Relaxed structures: Ni5Al

In Ni5Al, one Ni atom in 30 (site 2 of 3) was replaced by Cu, Pt or Au. All runs used one cell of 36 atoms, in which the atoms and the lattice relaxed.

Ni5Al (Cmmm), spin-polarized, relaxed in r2SCAN:
{"group": "Cmmm", "cell": {"a": 3.529, "b": 10.503, "c": 3.5}, "sites": [["Al", "2c", 0, 0.5, 0.5], ["Ni", "2a", 0, 0, 0], ["Ni", "4i", 0, 0.3309, 0], ["Ni", "4j", 0, 0.1673, 0.5]]}

Ni5Al (Cmmm), spin-polarized, relaxed in HSE06 (doubtful):
{"group": "Cmmm", "cell": {"a": 3.589, "b": 10.449, "c": 3.553}, "sites": [["Al", "2c", 0, 0.5, 0.5], ["Ni", "2a", 0, 0, 0], ["Ni", "4i", 0, 0.3326, 0], ["Ni", "4j", 0, 0.1683, 0.5]]}

Cu substituting for Ni (site 2 of 3) in Ni5Al (Cmmm), 1 in 30, spin-polarized, relaxed in r2SCAN:
{"group": "Amm2", "cell": {"a": 7.013, "b": 10.576, "c": 10.521}, "sites": [["Al", "4c", 0.2524, 0, 0.8321], ["Al", "8f", 0.2495, 0.167, 0.3334], ["Cu", "2a", 0, 0, 0.0032], ["Ni", "2a", 0, 0, 0.3328], ["Ni", "2a", 0, 0, 0.6639], ["Ni", "2b", 0.5, 0, 0.0027], ["Ni", "2b", 0.5, 0, 0.3339], ["Ni", "2b", 0.5, 0, 0.6634], ["Ni", "4c", 0.2497, 0, 0.5005], ["Ni", "4c", 0.2519, 0, 0.1671], ["Ni", "4d", 0, 0.1663, 0.8333], ["Ni", "4d", 0, 0.1672, 0.5023], ["Ni", "4d", 0, 0.1677, 0.1651], ["Ni", "4e", 0.5, 0.1667, 0.5021], ["Ni", "4e", 0.5, 0.1668, 0.1646], ["Ni", "4e", 0.5, 0.167, 0.8327], ["Ni", "8f", 0.2502, 0.1665, 0.6659], ["Ni", "8f", 0.2517, 0.1673, 0.0008]]}

Cu substituting for Ni (site 2 of 3) in Ni5Al (Cmmm), 1 in 30, spin-polarized, relaxed in PBEsol:
{"group": "Amm2", "cell": {"a": 6.985, "b": 10.563, "c": 10.468}, "sites": [["Al", "4c", 0.2526, 0, 0.8319], ["Al", "8f", 0.2498, 0.1669, 0.3335], ["Cu", "2a", 0, 0, 0.0031], ["Ni", "2a", 0, 0, 0.333], ["Ni", "2a", 0, 0, 0.6637], ["Ni", "2b", 0.5, 0, 0.0029], ["Ni", "2b", 0.5, 0, 0.3339], ["Ni", "2b", 0.5, 0, 0.663], ["Ni", "4c", 0.2495, 0, 0.501], ["Ni", "4c", 0.2516, 0, 0.1666], ["Ni", "4d", 0, 0.1661, 0.8331], ["Ni", "4d", 0, 0.1673, 0.5026], ["Ni", "4d", 0, 0.1674, 0.1646], ["Ni", "4e", 0.5, 0.1664, 0.5026], ["Ni", "4e", 0.5, 0.1667, 0.1641], ["Ni", "4e", 0.5, 0.167, 0.833], ["Ni", "8f", 0.25, 0.1668, 0.6655], ["Ni", "8f", 0.2513, 0.1671, 0.0012]]}

Cu substituting for Ni (site 2 of 3) in Ni5Al (Cmmm), 1 in 30, spin-polarized, relaxed in HSE06 (doubtful):
{"group": "Amm2", "cell": {"a": 7.115, "b": 10.71, "c": 10.566}, "sites": [["Al", "4c", 0.2512, 0, 0.8305], ["Al", "8f", 0.2488, 0.1653, 0.3335], ["Cu", "2a", 0, 0, 0.001], ["Ni", "2a", 0, 0, 0.3326], ["Ni", "2a", 0, 0, 0.667], ["Ni", "2b", 0.5, 0, 0.3379], ["Ni", "2b", 0.5, 0, 0.6634], ["Ni", "2b", 0.5, 0, 0.9988], ["Ni", "4c", 0.2458, 0, 0.503], ["Ni", "4c", 0.2522, 0, 0.1667], ["Ni", "4d", 0, 0.1651, 0.5011], ["Ni", "4d", 0, 0.1674, 0.1665], ["Ni", "4d", 0, 0.168, 0.8338], ["Ni", "4e", 0.5, 0.1629, 0.1664], ["Ni", "4e", 0.5, 0.1677, 0.8314], ["Ni", "4e", 0.5, 0.1702, 0.5023], ["Ni", "8f", 0.2493, 0.1686, 0.6646], ["Ni", "8f", 0.2526, 0.1675, 0.001]]}

Pt substituting for Ni (site 2 of 3) in Ni5Al (Cmmm), 1 in 30, spin-polarized, relaxed in r2SCAN:
{"group": "Amm2", "cell": {"a": 7.018, "b": 10.66, "c": 10.563}, "sites": [["Al", "4c", 0.2546, 0, 0.8306], ["Al", "8f", 0.2508, 0.1659, 0.3335], ["Ni", "2a", 0, 0, 0.3341], ["Ni", "2a", 0, 0, 0.6643], ["Ni", "2b", 0.5, 0, 0.0023], ["Ni", "2b", 0.5, 0, 0.3349], ["Ni", "2b", 0.5, 0, 0.6631], ["Ni", "4c", 0.249, 0, 0.5009], ["Ni", "4c", 0.255, 0, 0.1692], ["Ni", "4d", 0, 0.1657, 0.5027], ["Ni", "4d", 0, 0.1692, 0.1668], ["Ni", "4d", 0, 0.1707, 0.8307], ["Ni", "4e", 0.5, 0.1653, 0.5026], ["Ni", "4e", 0.5, 0.1674, 0.8329], ["Ni", "4e", 0.5, 0.1674, 0.1647], ["Ni", "8f", 0.2505, 0.1663, 0.6659], ["Ni", "8f", 0.255, 0.1706, 0.0002], ["Pt", "2a", 0, 0, 0.0002]]}

Pt substituting for Ni (site 2 of 3) in Ni5Al (Cmmm), 1 in 30, spin-polarized, relaxed in PBEsol:
{"group": "Amm2", "cell": {"a": 6.989, "b": 10.633, "c": 10.518}, "sites": [["Al", "4c", 0.255, 0, 0.8303], ["Al", "8f", 0.2505, 0.1662, 0.3336], ["Ni", "2a", 0, 0, 0.3338], ["Ni", "2a", 0, 0, 0.6639], ["Ni", "2b", 0.5, 0, 0.0027], ["Ni", "2b", 0.5, 0, 0.335], ["Ni", "2b", 0.5, 0, 0.6625], ["Ni", "4c", 0.2491, 0, 0.5011], ["Ni", "4c", 0.2554, 0, 0.169], ["Ni", "4d", 0, 0.1657, 0.5031], ["Ni", "4d", 0, 0.1694, 0.1664], ["Ni", "4d", 0, 0.17, 0.8308], ["Ni", "4e", 0.5, 0.1655, 0.503], ["Ni", "4e", 0.5, 0.1673, 0.8329], ["Ni", "4e", 0.5, 0.1674, 0.1645], ["Ni", "8f", 0.2507, 0.1662, 0.6654], ["Ni", "8f", 0.2548, 0.1701, 0.0008], ["Pt", "2a", 0, 0, 0.001]]}

Pt substituting for Ni (site 2 of 3) in Ni5Al (Cmmm), 1 in 30, spin-polarized, relaxed in HSE06 (doubtful):
{"group": "Amm2", "cell": {"a": 7.151, "b": 10.806, "c": 10.555}, "sites": [["Al", "4c", 0.2554, 0, 0.8306], ["Al", "8f", 0.2513, 0.1649, 0.3334], ["Ni", "2a", 0, 0, 0.3373], ["Ni", "2a", 0, 0, 0.6646], ["Ni", "2b", 0.5, 0, 0.0025], ["Ni", "2b", 0.5, 0, 0.3313], ["Ni", "2b", 0.5, 0, 0.6665], ["Ni", "4c", 0.2506, 0, 0.1674], ["Ni", "4c", 0.2528, 0, 0.5023], ["Ni", "4d", 0, 0.1656, 0.1687], ["Ni", "4d", 0, 0.1681, 0.5021], ["Ni", "4d", 0, 0.1718, 0.8289], ["Ni", "4e", 0.5, 0.1629, 0.5003], ["Ni", "4e", 0.5, 0.1679, 0.8347], ["Ni", "4e", 0.5, 0.1696, 0.1654], ["Ni", "8f", 0.2519, 0.1672, 0.6646], ["Ni", "8f", 0.2526, 0.1711, 0.0021], ["Pt", "2a", 0, 0, 0.9966]]}

Au substituting for Ni (site 2 of 3) in Ni5Al (Cmmm), 1 in 30, spin-polarized, relaxed in r2SCAN:
{"group": "Amm2", "cell": {"a": 7.035, "b": 10.645, "c": 10.595}, "sites": [["Al", "4c", 0.2582, 0, 0.8285], ["Al", "8f", 0.2504, 0.1661, 0.3338], ["Au", "2a", 0, 0, 0.0012], ["Ni", "2a", 0, 0, 0.3337], ["Ni", "2a", 0, 0, 0.6641], ["Ni", "2b", 0.5, 0, 0.0024], ["Ni", "2b", 0.5, 0, 0.336], ["Ni", "2b", 0.5, 0, 0.6617], ["Ni", "4c", 0.2483, 0, 0.5007], ["Ni", "4c", 0.258, 0, 0.1711], ["Ni", "4d", 0, 0.1664, 0.5027], ["Ni", "4d", 0, 0.1702, 0.1682], ["Ni", "4d", 0, 0.1704, 0.8302], ["Ni", "4e", 0.5, 0.1653, 0.5025], ["Ni", "4e", 0.5, 0.1675, 0.1651], ["Ni", "4e", 0.5, 0.1678, 0.8321], ["Ni", "8f", 0.2507, 0.1662, 0.6657], ["Ni", "8f", 0.2573, 0.1714, 0.0003]]}

Au substituting for Ni (site 2 of 3) in Ni5Al (Cmmm), 1 in 30, spin-polarized, relaxed in PBEsol:
{"group": "Amm2", "cell": {"a": 7.005, "b": 10.634, "c": 10.537}, "sites": [["Al", "4c", 0.2583, 0, 0.8283], ["Al", "8f", 0.2504, 0.1663, 0.3338], ["Au", "2a", 0, 0, 0.0014], ["Ni", "2a", 0, 0, 0.3336], ["Ni", "2a", 0, 0, 0.6639], ["Ni", "2b", 0.5, 0, 0.0028], ["Ni", "2b", 0.5, 0, 0.3359], ["Ni", "2b", 0.5, 0, 0.6612], ["Ni", "4c", 0.2484, 0, 0.5011], ["Ni", "4c", 0.2579, 0, 0.1707], ["Ni", "4d", 0, 0.1665, 0.503], ["Ni", "4d", 0, 0.17, 0.8301], ["Ni", "4d", 0, 0.1703, 0.1676], ["Ni", "4e", 0.5, 0.1653, 0.5028], ["Ni", "4e", 0.5, 0.1675, 0.1649], ["Ni", "4e", 0.5, 0.1678, 0.8323], ["Ni", "8f", 0.2509, 0.1663, 0.6651], ["Ni", "8f", 0.257, 0.171, 0.001]]}

Au substituting for Ni (site 2 of 3) in Ni5Al (Cmmm), 1 in 30, spin-polarized, relaxed in HSE06 (doubtful):
{"group": "Amm2", "cell": {"a": 7.155, "b": 10.83, "c": 10.609}, "sites": [["Al", "4c", 0.2601, 0, 0.827], ["Al", "8f", 0.2517, 0.1653, 0.334], ["Au", "2a", 0, 0, 0.9973], ["Ni", "2a", 0, 0, 0.3378], ["Ni", "2a", 0, 0, 0.6646], ["Ni", "2b", 0.5, 0, 0.0024], ["Ni", "2b", 0.5, 0, 0.3317], ["Ni", "2b", 0.5, 0, 0.6644], ["Ni", "4c", 0.2524, 0, 0.502], ["Ni", "4c", 0.2526, 0, 0.1694], ["Ni", "4d", 0, 0.1659, 0.17], ["Ni", "4d", 0, 0.1683, 0.502], ["Ni", "4d", 0, 0.172, 0.8287], ["Ni", "4e", 0.5, 0.163, 0.5001], ["Ni", "4e", 0.5, 0.1681, 0.8344], ["Ni", "4e", 0.5, 0.1697, 0.1657], ["Ni", "8f", 0.2522, 0.1672, 0.6641], ["Ni", "8f", 0.2544, 0.1716, 0.0027]]}
